Magnetic moments of Dy3Mn6Si2 (I-42m)

The starting structure is that of Eu3Ni6Si2 (Im-3m), with Eu replaced by Dy, and Ni replaced by Mn.

VASP relaxed the atoms and the lattice in PBE, with PBE PAW potentials (Si, Mn_pv, Dy_3), a 520 eV cutoff, Gaussian smearing of 0.1 eV and 4×4×4 k-points along the computed cell's own vectors. The spins are collinear and spin–orbit coupling is left out, so no moment has an orbital part. An atom's moment is the part within a sphere round it, so the atoms' moments needn't add up to the cell's. In a test, such moments on V to Ni lay typically 0.2 to 0.4 μB from measured ordered moments. In a test, a search of spin orders like the one below ended with antiparallel spins for three in four known antiferromagnets, and with parallel ones for seven in eight ferromagnets.

Computing times, on virtual CPUs of a shared Intel Xeon server
Method | k-points | Work | Runs | Total CPU time
PBE (VASP) | 4×4×4 | 1 cell of 22 atoms, relaxed | 12 | 12 h
A total includes any relaxation, mostly from another method's geometry, and further runs for band edges, spin states, other properties or references, whose cells and meshes can differ.

The 4f electrons of Dy are frozen in the core, as in Dy³⁺, so no computed moment includes theirs. By Hund's rules the free ion has 10 μB, from spin and orbit together, and a crystal's field can lower that. The PBE formation energy is against the pure elements, each relaxed by the same method, and has no fitted corrections. In a test on known compounds, such values lay typically 0.05 eV per atom from measured enthalpies, and over 0.18 in one case of ten. It doesn't show whether the crystal is stable against other compounds.

The crystal is tetragonal (I-42m). Its 22-atom cell in JSON:
{"lattice_angstrom": [[-4.5273, 4.483, 4.483], [4.5273, -4.483, 4.483], [4.5273, 4.483, -4.483]], "species": ["Si", "Si", "Si", "Si", "Mn", "Mn", "Mn", "Mn", "Mn", "Mn", "Mn", "Mn", "Mn", "Mn", "Mn", "Mn", "Dy", "Dy", "Dy", "Dy", "Dy", "Dy"], "fractional": [[0.0, 0.0123, 0.5076], [0.0, 0.5076, 0.0123], [0.4952, 0.9877, 0.9877], [0.5048, 0.4924, 0.4924], [0.3429, 0.3406, 0.6752], [0.6571, 0.9977, 0.3323], [0.0, 0.6632, 0.3469], [0.6571, 0.3323, 0.9977], [0.3429, 0.6752, 0.3406], [0.0, 0.3469, 0.6632], [0.3346, 0.6594, 0.0023], [0.3346, 0.0023, 0.6594], [0.6837, 0.3368, 0.3368], [0.6654, 0.6677, 0.3248], [0.6654, 0.3248, 0.6677], [0.3163, 0.6531, 0.6531], [0.7232, 0.7232, 0.0], [0.2768, 0.0, 0.2768], [0.0, 0.2655, 0.2655], [0.2768, 0.2768, 0.0], [0.7232, 0.0, 0.7232], [0.0, 0.7345, 0.7345]]}

Spin moments in μB, without the 4f electrons of Dy, in the same order of atoms:
PBE: −0.02 −0.02 0.02 0.02 2.52 2.52 2.60 2.52 2.52 2.60 −2.52 −2.52 −2.60 −2.52 −2.52 −2.60 0.00 0.00 −0.26 0.00 0.00 0.26

Net spin moment of the 22-atom cell, without the 4f electrons of Dy: PBE gives 0.00 μB
Formation energy: PBE gives −0.214 eV/atom
Volume: PBE gives 16.54 Å³ per atom

In PBE the state given has antiparallel spins that cancel, and no gap or one of under 0.1 eV. Its spins started with sizes of 4 μB on Mn. The crystal was first relaxed from a start with parallel spins, and two other patterns of signs were then tried at that geometry. The lower lay 21 meV per atom of Mn below the first state, so it was relaxed in its turn and is the one given. The first had parallel spins, with a net moment of 29.42 μB for this cell. An order that wasn't tried may lie lower. The relaxation kept the symmetry of the atoms and their starting spins. Any distortions of under 0.02 Å were then averaged out. The crystal started in the space group Im-3m and ended in I-42m. That change may belong to this one state at 0 K, and need not be seen in a sample.